Relaxed structures: Ta2Mo3

Films of Ta2Mo3 with (010) faces were cut to different thicknesses. Each has the bulk's composition, and bare surfaces. Indices refer to the conventional cell of the ordered crystal (Fmmm). On the cubic axes of the simpler crystal in which Mo and Ta aren't told apart, (010) is of the type {110}. The in-plane lattice was held at the bulk's, and all atoms relaxed.

The (010) surface of Ta2Mo3 (Fmmm), 4.6 Å film, relaxed in PBE:
10
Lattice="3.2004 0 0 -1.6002 11.2891 0 0 0 15.3113" pbc="T T F"
Ta 1.6 4.488 6.482
Ta 0 6.801 6.482
Mo 0 2.315 6.649
Mo 1.6 8.974 6.649
Mo 1.6 0 6.705
Mo 0 0 8.606
Mo 1.6 2.315 8.662
Mo 0 8.974 8.662
Ta 0 4.488 8.83
Ta 1.6 6.801 8.83

The (010) surface of Ta2Mo3 (Fmmm), 6.9 Å film, relaxed in PBE:
15
Lattice="3.2004 0 0 -1.6002 11.2891 0 0 0 17.6225" pbc="T T F"
Ta 1.6 4.423 6.473
Ta 0 6.866 6.473
Mo 0 2.196 6.62
Mo 1.6 9.094 6.62
Mo 1.6 0 6.671
Mo 0 0 8.811
Mo 1.6 2.237 8.811
Ta 0 4.482 8.811
Ta 1.6 6.807 8.811
Mo 0 9.052 8.811
Mo 1.6 0 10.951
Mo 0 2.196 11.003
Mo 1.6 9.094 11.003
Ta 1.6 4.423 11.15
Ta 0 6.866 11.15

The (010) surface of Ta2Mo3 (Fmmm), 9.2 Å film, relaxed in PBE:
20
Lattice="3.2004 0 0 -1.6002 11.2891 0 0 0 19.9338" pbc="T T F"
Ta 1.6 4.409 6.471
Ta 0 6.881 6.471
Mo 0 2.199 6.631
Mo 1.6 9.09 6.631
Mo 1.6 0 6.705
Mo 0 0 8.844
Mo 1.6 2.22 8.818
Ta 0 4.472 8.784
Ta 1.6 6.817 8.784
Mo 0 9.069 8.818
Mo 1.6 0 11.09
Mo 0 2.22 11.115
Mo 1.6 9.069 11.115
Ta 1.6 4.472 11.15
Ta 0 6.817 11.15
Mo 0 0 13.228
Mo 1.6 2.199 13.303
Mo 0 9.09 13.303
Ta 0 4.409 13.463
Ta 1.6 6.881 13.463
